Tetragonal CuAlF4 from first principles

CuAlF4 was modelled from CuAlCl4 (I-4) by replacing Cl by F.

The geometry is from PBEsol (our DFT code, 420 eV cutoff) under symmetry constraints. Values from the hybrid HSE06 (VASP) follow a separate relaxation.

Computing times, on virtual CPUs of a shared AMD EPYC server
Method | k-points | One run
PBEsol (our DFT code) | 8×8×8 | 41 s on 1 CPU
HSE06 (VASP) | 3×3×3 | not given
RPA@r2SCAN (VASP) | n/a | not given
One run is the wall time to compute the 6-atom cell from scratch, at fixed geometry with those k-points, plus any analysis of its bands, orbitals and charges, which differs between methods. Semilocal runs correct the energies, forces and stresses of HSE06 (VASP) for a coarse k-mesh, and a single run's time leaves them out. The RPA's time for a cell covers about twenty starts of its program, on the primitive cell and several k-meshes, which count as one run.

A machine-learned potential finds that this structure, once disturbed, distorts and gains at least 15 meV per atom. The HSE06 k-mesh is coarse, which can put its gap about 0.05 eV off.

{"space_group": "I-4 (No. 82)", "abc_angstrom": [5.048, 5.048, 9.731], "angles": [90, 90, 90], "sites": [["Al", "2d", 0.5, 0, 0.25], ["F", "8g", 0.3706, 0.2401, 0.3508], ["Cu", "2a", 0, 0, 0]]}

Al has 4 F at 1.69 Å; Cu has 4 F at 2.06 Å.

Property | PBEsol | HSE06
Band gap (eV) | 1.02 | 3.18
Formation energy (eV/atom) | −2.447 | −2.745
Volume per atom (Å³) | 20.66 | 24.33
Harmonic-mean electron mass (m_e) | 0.725 | 0.722
Highest TO phonon at Γ (cm⁻¹) | 754 | 783

In PBEsol the gap is nearly direct; the valence edge is mainly Cu d. SOGGA in the program VASP has no result, as it relaxes the crystal to another structure. Local-orbital LDA in the program CP2K has no result, as it relaxes the crystal to another structure.

At 0 K, PBEsol finds it unstable, with imaginary vibration at the zone centre (down to 60i cm⁻¹), though HSE06 finds no imaginary vibration at the zone centre. The RPA's numerical error is about 5 meV per atom in a crystal with a clear gap and 15 in one without, or at times three times that, so it doesn't resolve smaller differences. In RPA@r2SCAN (VASP), at the PBEsol geometry and so with some strain energy, this crystal's formation energy from the elements is −2.743 eV/atom.